Relaxed structures: ZrCo3Si2

In ZrCo3Si2, every Co atom was replaced by Ni, Ru, Pd or Pt. Each began in the structure of ZrCo3Si2, and the atoms and the lattice relaxed within its symmetry.

ZrCo3Si2 (P6/mmm), relaxed in AM05 (VASP):
{"group": "P6/mmm", "cell": {"a": 4.928, "c": 3.544}, "sites": [["Co", "3g", 0, 0.5, 0.5], ["Si", "2c", "1/3", "2/3", 0], ["Zr", "1a", 0, 0, 0]]}

ZrCo3Si2 (P6/mmm), relaxed in BEEF-vdW (VASP):
{"group": "P6/mmm", "cell": {"a": 4.998, "c": 3.579}, "sites": [["Co", "3g", 0, 0.5, 0.5], ["Si", "2c", "1/3", "2/3", 0], ["Zr", "1a", 0, 0, 0]]}

ZrNi3Si2 (P6/mmm), spin-polarized, relaxed in AM05 (VASP) (doubtful):
{"group": "P6/mmm", "cell": {"a": 4.935, "c": 3.614}, "sites": [["Ni", "3g", 0, 0.5, 0.5], ["Si", "2c", "1/3", "2/3", 0], ["Zr", "1a", 0, 0, 0]]}

ZrNi3Si2 (P6/mmm), spin-polarized, relaxed in BEEF-vdW (VASP):
{"group": "P6/mmm", "cell": {"a": 5.016, "c": 3.653}, "sites": [["Ni", "3g", 0, 0.5, 0.5], ["Si", "2c", "1/3", "2/3", 0], ["Zr", "1a", 0, 0, 0]]}

ZrNi3Si2 (P6/mmm), spin-polarized, relaxed in HSE06 (our DFT code) (doubtful):
{"group": "P6/mmm", "cell": {"a": 4.99, "c": 3.591}, "sites": [["Ni", "3g", 0, 0.5, 0.5], ["Si", "2c", "1/3", "2/3", 0], ["Zr", "1a", 0, 0, 0]]}

ZrNi3Si2 (P6/mmm), spin-polarized, relaxed in HISS (our DFT code) (doubtful):
{"group": "P6/mmm", "cell": {"a": 4.979, "c": 3.564}, "sites": [["Ni", "3g", 0, 0.5, 0.5], ["Si", "2c", "1/3", "2/3", 0], ["Zr", "1a", 0, 0, 0]]}

ZrRu3Si2 (P6/mmm), unstable to distortion according to a learned potential, relaxed in AM05 (VASP):
{"group": "P6/mmm", "cell": {"a": 5.347, "c": 3.632}, "sites": [["Ru", "3g", 0, 0.5, 0.5], ["Si", "2c", "1/3", "2/3", 0], ["Zr", "1a", 0, 0, 0]]}

ZrRu3Si2 (P6/mmm), unstable to distortion according to a learned potential, relaxed in BEEF-vdW (VASP):
{"group": "P6/mmm", "cell": {"a": 5.44, "c": 3.638}, "sites": [["Ru", "3g", 0, 0.5, 0.5], ["Si", "2c", "1/3", "2/3", 0], ["Zr", "1a", 0, 0, 0]]}

ZrRu3Si2 (P6/mmm), unstable to distortion according to a learned potential, relaxed in r2SCAN (our DFT code):
{"group": "P6/mmm", "cell": {"a": 5.41, "c": 3.606}, "sites": [["Ru", "3g", 0, 0.5, 0.5], ["Si", "2c", "1/3", "2/3", 0], ["Zr", "1a", 0, 0, 0]]}

ZrRu3Si2 (P6/mmm), unstable to distortion according to a learned potential, relaxed in HSE06 (our DFT code):
{"group": "P6/mmm", "cell": {"a": 5.39, "c": 3.581}, "sites": [["Ru", "3g", 0, 0.5, 0.5], ["Si", "2c", "1/3", "2/3", 0], ["Zr", "1a", 0, 0, 0]]}

ZrRu3Si2 (P6/mmm), unstable to distortion according to a learned potential, relaxed in HISS (our DFT code):
{"group": "P6/mmm", "cell": {"a": 5.378, "c": 3.557}, "sites": [["Ru", "3g", 0, 0.5, 0.5], ["Si", "2c", "1/3", "2/3", 0], ["Zr", "1a", 0, 0, 0]]}

ZrPd3Si2 (P6/mmm), unstable to distortion according to a learned potential, relaxed in AM05 (VASP):
{"group": "P6/mmm", "cell": {"a": 5.332, "c": 3.795}, "sites": [["Pd", "3g", 0, 0.5, 0.5], ["Si", "2c", "1/3", "2/3", 0], ["Zr", "1a", 0, 0, 0]]}

ZrPd3Si2 (P6/mmm), unstable to distortion according to a learned potential, relaxed in BEEF-vdW (VASP):
{"group": "P6/mmm", "cell": {"a": 5.466, "c": 3.804}, "sites": [["Pd", "3g", 0, 0.5, 0.5], ["Si", "2c", "1/3", "2/3", 0], ["Zr", "1a", 0, 0, 0]]}

ZrPd3Si2 (P6/mmm), unstable to distortion according to a learned potential, relaxed in r2SCAN (our DFT code):
{"group": "P6/mmm", "cell": {"a": 5.412, "c": 3.768}, "sites": [["Pd", "3g", 0, 0.5, 0.5], ["Si", "2c", "1/3", "2/3", 0], ["Zr", "1a", 0, 0, 0]]}

ZrPd3Si2 (P6/mmm), unstable to distortion according to a learned potential, relaxed in HSE06 (our DFT code):
{"group": "P6/mmm", "cell": {"a": 5.451, "c": 3.71}, "sites": [["Pd", "3g", 0, 0.5, 0.5], ["Si", "2c", "1/3", "2/3", 0], ["Zr", "1a", 0, 0, 0]]}

ZrPd3Si2 (P6/mmm), unstable to distortion according to a learned potential, relaxed in HISS (our DFT code):
{"group": "P6/mmm", "cell": {"a": 5.456, "c": 3.683}, "sites": [["Pd", "3g", 0, 0.5, 0.5], ["Si", "2c", "1/3", "2/3", 0], ["Zr", "1a", 0, 0, 0]]}

ZrPt3Si2 (P6/mmm), unstable to distortion according to a learned potential, relaxed in AM05 (VASP):
{"group": "P6/mmm", "cell": {"a": 5.346, "c": 3.844}, "sites": [["Pt", "3g", 0, 0.5, 0.5], ["Si", "2c", "1/3", "2/3", 0], ["Zr", "1a", 0, 0, 0]]}

ZrPt3Si2 (P6/mmm), unstable to distortion according to a learned potential, relaxed in BEEF-vdW (VASP):
{"group": "P6/mmm", "cell": {"a": 5.458, "c": 3.856}, "sites": [["Pt", "3g", 0, 0.5, 0.5], ["Si", "2c", "1/3", "2/3", 0], ["Zr", "1a", 0, 0, 0]]}

ZrPt3Si2 (P6/mmm), unstable to distortion according to a learned potential, relaxed in r2SCAN (our DFT code):
{"group": "P6/mmm", "cell": {"a": 5.405, "c": 3.83}, "sites": [["Pt", "3g", 0, 0.5, 0.5], ["Si", "2c", "1/3", "2/3", 0], ["Zr", "1a", 0, 0, 0]]}

ZrPt3Si2 (P6/mmm), unstable to distortion according to a learned potential, relaxed in HSE06 (our DFT code):
{"group": "P6/mmm", "cell": {"a": 5.387, "c": 3.825}, "sites": [["Pt", "3g", 0, 0.5, 0.5], ["Si", "2c", "1/3", "2/3", 0], ["Zr", "1a", 0, 0, 0]]}

ZrPt3Si2 (P6/mmm), unstable to distortion according to a learned potential, relaxed in HISS (our DFT code):
{"group": "P6/mmm", "cell": {"a": 5.372, "c": 3.807}, "sites": [["Pt", "3g", 0, 0.5, 0.5], ["Si", "2c", "1/3", "2/3", 0], ["Zr", "1a", 0, 0, 0]]}

ZrPt3Si2 (P6/mmm), held on the lattice of ZrCo3Si2, relaxed in PBEsol (our DFT code):
{"group": "P6/mmm", "cell": {"a": 4.938, "c": 3.543}, "sites": [["Pt", "3g", 0, 0.5, 0.5], ["Si", "2c", "1/3", "2/3", 0], ["Zr", "1a", 0, 0, 0]]}

ZrPt3Si2 (P6/mmm), held on the lattice of ZrCo3Si2, relaxed in AM05 (VASP):
{"group": "P6/mmm", "cell": {"a": 4.928, "c": 3.544}, "sites": [["Pt", "3g", 0, 0.5, 0.5], ["Si", "2c", "1/3", "2/3", 0], ["Zr", "1a", 0, 0, 0]]}

ZrPt3Si2 (P6/mmm), held on the lattice of ZrCo3Si2, relaxed in BEEF-vdW (VASP):
{"group": "P6/mmm", "cell": {"a": 4.998, "c": 3.579}, "sites": [["Pt", "3g", 0, 0.5, 0.5], ["Si", "2c", "1/3", "2/3", 0], ["Zr", "1a", 0, 0, 0]]}

ZrPt3Si2 (P6/mmm), held on the lattice of ZrCo3Si2, relaxed in r2SCAN (our DFT code):
{"group": "P6/mmm", "cell": {"a": 4.965, "c": 3.534}, "sites": [["Pt", "3g", 0, 0.5, 0.5], ["Si", "2c", "1/3", "2/3", 0], ["Zr", "1a", 0, 0, 0]]}

ZrPt3Si2 (P6/mmm), held on the lattice of ZrCo3Si2, relaxed in HSE06 (our DFT code):
{"group": "P6/mmm", "cell": {"a": 4.989, "c": 3.465}, "sites": [["Pt", "3g", 0, 0.5, 0.5], ["Si", "2c", "1/3", "2/3", 0], ["Zr", "1a", 0, 0, 0]]}

ZrPt3Si2 (P6/mmm), held on the lattice of ZrCo3Si2, relaxed in HISS (our DFT code):
{"group": "P6/mmm", "cell": {"a": 4.98, "c": 3.425}, "sites": [["Pt", "3g", 0, 0.5, 0.5], ["Si", "2c", "1/3", "2/3", 0], ["Zr", "1a", 0, 0, 0]]}
